Trigonal KCd2Hg2P3 from first principles

KCd2Hg2P3 was derived from KCd2Zn2As3 (R-3m) by replacing Zn by Hg, then replacing As by P.

Method
The geometry is from r2SCAN (VASP, 450 eV cutoff) under symmetry constraints. Values from PBEsol (VASP) and the machine-learned potential PET-MAD-S 1.6 follow a separate relaxation.

Computing times, on virtual CPUs of a shared Intel Xeon server
Method | k-points | One run
r2SCAN (VASP) | 9×9×9 | 2.4 min on 8 CPUs
PBEsol (VASP) | 9×9×9 | 4.5 min on 2 CPUs
SCAN+rVV10 (VASP) | 9×9×9 | 5.6 min on 4 CPUs
PET-MAD-S 1.6 | n/a | under 1 s on 1 CPU
One run is the wall time to compute the 8-atom cell from scratch, at fixed geometry with those k-points, plus any analysis of its bands, orbitals and charges, which differs between methods.

The formation energy's elemental references include orthorhombic P.

Structure
{"space_group": "R-3m (No. 166, hexagonal axes)", "abc_angstrom": [4.36, 4.36, 36.432], "angles": [90, 90, 120], "sites": [["K", "3a", 0, 0, 0], ["Hg", "6c", 0, 0, 0.4024], ["P", "3b", 0, 0, 0.5], ["P", "6c", 0, 0, 0.2697], ["Cd", "6c", 0, 0, 0.1978]]}

Properties
Method | Formation energy (eV/atom) | Volume per atom (Å³) | Bulk modulus (GPa)
r2SCAN | −0.163 | 24.99 | n/a
PBEsol | −0.098 | 24.25 | n/a
PET-MAD-S 1.6 | −0.182 | 25.01 | 44

It has no band gap in r2SCAN.

Stability
At 0 K, PET-MAD-S 1.6 finds no imaginary vibration in a supercell of 32 atoms.